Relaxed structures: SiO2

In SiO2, every O atom was replaced by S or Se. Each began in the structure of SiO2, and the atoms and the lattice relaxed within its symmetry.

SiO2 (P42/mnm), relaxed in rev-vdW-DF2 (VASP):
{"group": "P4_2/mnm", "cell": {"a": 4.206, "c": 2.695}, "sites": [["O", "4f", 0.1941, 0.8059, 0.5], ["Si", "2a", 0, 0, 0]]}

SiO2 (P42/mnm), relaxed in vdW-DF3-opt1 (Quantum ESPRESSO):
{"group": "P4_2/mnm", "cell": {"a": 4.197, "c": 2.69}, "sites": [["O", "4f", 0.1941, 0.8059, 0.5], ["Si", "2a", 0, 0, 0]]}

SiS2 (P42/mnm), unstable to distortion according to a learned potential, relaxed in r2SCAN (our DFT code):
{"group": "P4_2/mnm", "cell": {"a": 5.686, "c": 3.295}, "sites": [["S", "4f", 0.1854, 0.8146, 0.5], ["Si", "2a", 0, 0, 0]]}

SiS2 (P42/mnm), unstable to distortion according to a learned potential, relaxed in rev-vdW-DF2 (VASP):
{"group": "P4_2/mnm", "cell": {"a": 5.621, "c": 3.339}, "sites": [["S", "4f", 0.1886, 0.8114, 0.5], ["Si", "2a", 0, 0, 0]]}

SiS2 (P42/mnm), unstable to distortion according to a learned potential, relaxed in vdW-DF3-opt1 (Quantum ESPRESSO):
{"group": "P4_2/mnm", "cell": {"a": 5.602, "c": 3.347}, "sites": [["S", "4f", 0.1893, 0.8107, 0.5], ["Si", "2a", 0, 0, 0]]}

SiSe2 (P42/mnm), unstable to distortion according to a learned potential, relaxed in r2SCAN (our DFT code):
{"group": "P4_2/mnm", "cell": {"a": 6.152, "c": 3.499}, "sites": [["Se", "4f", 0.1853, 0.8147, 0.5], ["Si", "2a", 0, 0, 0]]}

SiSe2 (P42/mnm), unstable to distortion according to a learned potential, relaxed in rev-vdW-DF2 (VASP):
{"group": "P4_2/mnm", "cell": {"a": 5.978, "c": 3.62}, "sites": [["Se", "4f", 0.1925, 0.8075, 0.5], ["Si", "2a", 0, 0, 0]]}

SiSe2 (P42/mnm), unstable to distortion according to a learned potential, relaxed in vdW-DF3-opt1 (Quantum ESPRESSO):
{"group": "P4_2/mnm", "cell": {"a": 5.94, "c": 3.59}, "sites": [["Se", "4f", 0.192, 0.8079, 0.5], ["Si", "2a", 0, 0, 0]]}
